Relaxed structures: La2NiS4

A uniaxial stress strained La2NiS4 along [001]. Positive strain is tensile. Indices refer to the conventional cell of the ordered crystal (I4/mmm). The atoms and the rest of the lattice relaxed, so that the only stress is the imposed one.

La2NiS4 (I4/mmm), -1% uniaxial strain along [001], spin-polarized, relaxed in PBE:
{"group": "I4/mmm", "cell": {"a": 4.708, "c": 14.579}, "sites": [["La", "4e", 0, 0, 0.3573], ["Ni", "2a", 0, 0, 0], ["S", "4c", 0, 0.5, 0], ["S", "4d", 0, 0.5, 0.25]]}

La2NiS4 (I4/mmm), -2% uniaxial strain along [001], spin-polarized, relaxed in PBE:
{"group": "I4/mmm", "cell": {"a": 4.72, "c": 14.431}, "sites": [["La", "4e", 0, 0, 0.357], ["Ni", "2a", 0, 0, 0], ["S", "4c", 0, 0.5, 0], ["S", "4d", 0, 0.5, 0.25]]}

La2NiS4 (I4/mmm), -3% uniaxial strain along [001], spin-polarized, relaxed in PBE:
{"group": "I4/mmm", "cell": {"a": 4.732, "c": 14.284}, "sites": [["La", "4e", 0, 0, 0.3567], ["Ni", "2a", 0, 0, 0], ["S", "4c", 0, 0.5, 0], ["S", "4d", 0, 0.5, 0.25]]}

La2NiS4 (I4/mmm), -3% uniaxial strain along [001], other dimensions held, spin-polarized, relaxed in PBE:
{"group": "I4/mmm", "cell": {"a": 4.697, "c": 14.284}, "sites": [["La", "4e", 0, 0, 0.3576], ["Ni", "2a", 0, 0, 0], ["S", "4c", 0, 0.5, 0], ["S", "4d", 0, 0.5, 0.25]]}
